Relaxed structures: HfSnS2Se2

A uniaxial stress strained HfSnS2Se2 along [001]. Positive strain is tensile. Indices refer to the conventional cell of the ordered crystal (Cm). The atoms and the rest of the lattice relaxed, so that the only stress is the imposed one.

HfSnS2Se2 (Cm), relaxed in r2SCAN+D3(BJ)-ATM:
{"group": "Cm", "cell": {"a": 13.809, "b": 3.711, "c": 6.523, "beta": 117.06}, "sites": [["Hf", "2a", 0.017, 0.5, 0.5198], ["S", "2a", 0.1181, 0.5, 0.9575], ["S", "2a", 0.1209, 0, 0.4496], ["Se", "2a", 0.3741, 0, 0.0557], ["Se", "2a", 0.3767, 0.5, 0.5311], ["Sn", "2a", 0.4932, 0.5, 0.9864]]}

HfSnS2Se2 (Cm), -1.5% uniaxial strain along [001], relaxed in r2SCAN+D3(BJ):
{"group": "Cm", "cell": {"a": 13.698, "b": 3.721, "c": 6.419, "beta": 116.64}, "sites": [["Hf", "2a", 0.0164, 0.5, 0.5187], ["S", "2a", 0.1194, 0.5, 0.9585], ["S", "2a", 0.1223, 0, 0.4496], ["Se", "2a", 0.3723, 0, 0.0539], ["Se", "2a", 0.3758, 0.5, 0.5303], ["Sn", "2a", 0.4938, 0.5, 0.989]]}

HfSnS2Se2 (Cm), -1.5% uniaxial strain along [001], relaxed in rVV10:
{"group": "Cm", "cell": {"a": 13.696, "b": 3.767, "c": 6.591, "beta": 117.49}, "sites": [["Hf", "2a", 0.0234, 0.5, 0.5244], ["S", "2a", 0.1205, 0.5, 0.9586], ["S", "2a", 0.1273, 0, 0.4579], ["Se", "2a", 0.3685, 0, 0.0624], ["Se", "2a", 0.3729, 0.5, 0.5198], ["Sn", "2a", 0.4874, 0.5, 0.9769]]}

HfSnS2Se2 (Cm), -1.5% uniaxial strain along [001], relaxed in r2SCAN+D3(BJ)-ATM:
{"group": "Cm", "cell": {"a": 13.778, "b": 3.726, "c": 6.426, "beta": 116.43}, "sites": [["Hf", "2a", 0.0164, 0.5, 0.5187], ["S", "2a", 0.1184, 0.5, 0.9575], ["S", "2a", 0.1213, 0, 0.4486], ["Se", "2a", 0.3734, 0, 0.0552], ["Se", "2a", 0.3768, 0.5, 0.5314], ["Sn", "2a", 0.4937, 0.5, 0.9887]]}

HfSnS2Se2 (Cm), -1.5% uniaxial strain along [001], relaxed in HSE06+D3(BJ):
{"group": "Cm", "cell": {"a": 13.269, "b": 3.685, "c": 6.341, "beta": 117.24}, "sites": [["Hf", "2a", 0.0166, 0.5, 0.5186], ["S", "2a", 0.1239, 0.5, 0.9653], ["S", "2a", 0.1274, 0, 0.4533], ["Se", "2a", 0.3675, 0, 0.048], ["Se", "2a", 0.371, 0.5, 0.5255], ["Sn", "2a", 0.4937, 0.5, 0.9892]]}

HfSnS2Se2 (Cm), -3% uniaxial strain along [001], relaxed in r2SCAN+D3(BJ):
{"group": "Cm", "cell": {"a": 13.658, "b": 3.737, "c": 6.322, "beta": 115.9}, "sites": [["Hf", "2a", 0.016, 0.5, 0.5175], ["S", "2a", 0.1197, 0.5, 0.958], ["S", "2a", 0.1227, 0, 0.4489], ["Se", "2a", 0.3716, 0, 0.0541], ["Se", "2a", 0.3758, 0.5, 0.5308], ["Sn", "2a", 0.4941, 0.5, 0.9906]]}

HfSnS2Se2 (Cm), -3% uniaxial strain along [001], relaxed in rVV10:
{"group": "Cm", "cell": {"a": 13.663, "b": 3.787, "c": 6.491, "beta": 116.83}, "sites": [["Hf", "2a", 0.0227, 0.5, 0.5236], ["S", "2a", 0.121, 0.5, 0.9586], ["S", "2a", 0.127, 0, 0.4547], ["Se", "2a", 0.3674, 0, 0.0611], ["Se", "2a", 0.3735, 0.5, 0.5208], ["Sn", "2a", 0.4884, 0.5, 0.9812]]}

HfSnS2Se2 (Cm), -3% uniaxial strain along [001], relaxed in r2SCAN+D3(BJ)-ATM:
{"group": "Cm", "cell": {"a": 13.74, "b": 3.741, "c": 6.328, "beta": 115.68}, "sites": [["Hf", "2a", 0.016, 0.5, 0.5175], ["S", "2a", 0.1187, 0.5, 0.9568], ["S", "2a", 0.1217, 0, 0.4476], ["Se", "2a", 0.3726, 0, 0.0554], ["Se", "2a", 0.3768, 0.5, 0.532], ["Sn", "2a", 0.4941, 0.5, 0.9906]]}

HfSnS2Se2 (Cm), -3% uniaxial strain along [001], relaxed in HSE06+D3(BJ):
{"group": "Cm", "cell": {"a": 13.225, "b": 3.7, "c": 6.245, "beta": 116.46}, "sites": [["Hf", "2a", 0.016, 0.5, 0.5173], ["S", "2a", 0.1243, 0.5, 0.9647], ["S", "2a", 0.1278, 0, 0.4528], ["Se", "2a", 0.3668, 0, 0.0479], ["Se", "2a", 0.3709, 0.5, 0.5264], ["Sn", "2a", 0.4942, 0.5, 0.9909]]}

HfSnS2Se2 (Cm), -4.5% uniaxial strain along [001], relaxed in r2SCAN+D3(BJ) (doubtful: two programs disagree under rVV10):
{"group": "Cm", "cell": {"a": 13.602, "b": 3.754, "c": 6.224, "beta": 115.03}, "sites": [["Hf", "2a", 0.0156, 0.5, 0.5161], ["S", "2a", 0.12, 0.5, 0.9568], ["S", "2a", 0.1232, 0, 0.4477], ["Se", "2a", 0.3708, 0, 0.0549], ["Se", "2a", 0.3758, 0.5, 0.5321], ["Sn", "2a", 0.4945, 0.5, 0.9923]]}

HfSnS2Se2 (Cm), -4.5% uniaxial strain along [001], relaxed in rVV10 (doubtful: two programs disagree under rVV10):
{"group": "Cm", "cell": {"a": 13.627, "b": 3.809, "c": 6.391, "beta": 116.08}, "sites": [["Hf", "2a", 0.0222, 0.5, 0.5226], ["S", "2a", 0.1214, 0.5, 0.9582], ["S", "2a", 0.1269, 0, 0.4524], ["Se", "2a", 0.3665, 0, 0.0605], ["Se", "2a", 0.3739, 0.5, 0.5217], ["Sn", "2a", 0.4891, 0.5, 0.9845]]}

HfSnS2Se2 (Cm), -4.5% uniaxial strain along [001], relaxed in r2SCAN+D3(BJ)-ATM:
{"group": "Cm", "cell": {"a": 13.673, "b": 3.758, "c": 6.231, "beta": 114.69}, "sites": [["Hf", "2a", 0.0156, 0.5, 0.516], ["S", "2a", 0.119, 0.5, 0.955], ["S", "2a", 0.1222, 0, 0.4459], ["Se", "2a", 0.3719, 0, 0.057], ["Se", "2a", 0.3768, 0.5, 0.5339], ["Sn", "2a", 0.4944, 0.5, 0.9921]]}

HfSnS2Se2 (Cm), -4.5% uniaxial strain along [001], relaxed in HSE06+D3(BJ):
{"group": "Cm", "cell": {"a": 13.168, "b": 3.717, "c": 6.149, "beta": 115.66}, "sites": [["Hf", "2a", 0.0154, 0.5, 0.5158], ["S", "2a", 0.1247, 0.5, 0.964], ["S", "2a", 0.1284, 0, 0.4527], ["Se", "2a", 0.366, 0, 0.0481], ["Se", "2a", 0.3708, 0.5, 0.5272], ["Sn", "2a", 0.4946, 0.5, 0.9924]]}

HfSnS2Se2 (Cm), -4.5% uniaxial strain along [001], other dimensions held, relaxed in r2SCAN+D3(BJ):
{"group": "Cm", "cell": {"a": 13.599, "b": 3.707, "c": 6.224, "beta": 116.21}, "sites": [["Hf", "2a", 0.0153, 0.5, 0.5164], ["S", "2a", 0.1219, 0.5, 0.9627], ["S", "2a", 0.125, 0, 0.454], ["Se", "2a", 0.3692, 0, 0.0485], ["Se", "2a", 0.3737, 0.5, 0.5262], ["Sn", "2a", 0.4949, 0.5, 0.9922]]}

HfSnS2Se2 (Cm), -4.5% uniaxial strain along [001], other dimensions held, relaxed in rVV10:
{"group": "Cm", "cell": {"a": 13.586, "b": 3.748, "c": 6.39, "beta": 116.94}, "sites": [["Hf", "2a", 0.0217, 0.5, 0.5226], ["S", "2a", 0.1234, 0.5, 0.9628], ["S", "2a", 0.129, 0, 0.457], ["Se", "2a", 0.3649, 0, 0.056], ["Se", "2a", 0.3716, 0.5, 0.5178], ["Sn", "2a", 0.4894, 0.5, 0.9838]]}

HfSnS2Se2 (Cm), -4.5% uniaxial strain along [001], other dimensions held, relaxed in r2SCAN+D3(BJ)-ATM:
{"group": "Cm", "cell": {"a": 13.682, "b": 3.711, "c": 6.23, "beta": 116.01}, "sites": [["Hf", "2a", 0.0152, 0.5, 0.5165], ["S", "2a", 0.1209, 0.5, 0.9616], ["S", "2a", 0.124, 0, 0.4528], ["Se", "2a", 0.3703, 0, 0.0497], ["Se", "2a", 0.3747, 0.5, 0.5274], ["Sn", "2a", 0.4948, 0.5, 0.992]]}

HfSnS2Se2 (Cm), -4.5% uniaxial strain along [001], other dimensions held, relaxed in HSE06+D3(BJ):
{"group": "Cm", "cell": {"a": 13.17, "b": 3.673, "c": 6.148, "beta": 116.82}, "sites": [["Hf", "2a", 0.0151, 0.5, 0.5161], ["S", "2a", 0.1265, 0.5, 0.9695], ["S", "2a", 0.13, 0, 0.4582], ["Se", "2a", 0.3644, 0, 0.0421], ["Se", "2a", 0.3689, 0.5, 0.5216], ["Sn", "2a", 0.495, 0.5, 0.9926]]}
